Relaxed structures: Sb

Hydrostatic pressure was applied to Sb. The atoms and the lattice relaxed at each pressure.

Sb (Pm-3m), at 0.5 GPa, relaxed in PBE (ABINIT):
{"group": "Pm-3m", "cell": {"a": 3.102}, "sites": [["Sb", "1a", 0, 0, 0]]}

Sb (Pm-3m), at 1 GPa, relaxed in PBE (ABINIT):
{"group": "Pm-3m", "cell": {"a": 3.093}, "sites": [["Sb", "1a", 0, 0, 0]]}

Sb (Pm-3m), at 1.5 GPa, relaxed in PBE (ABINIT):
{"group": "Pm-3m", "cell": {"a": 3.084}, "sites": [["Sb", "1a", 0, 0, 0]]}
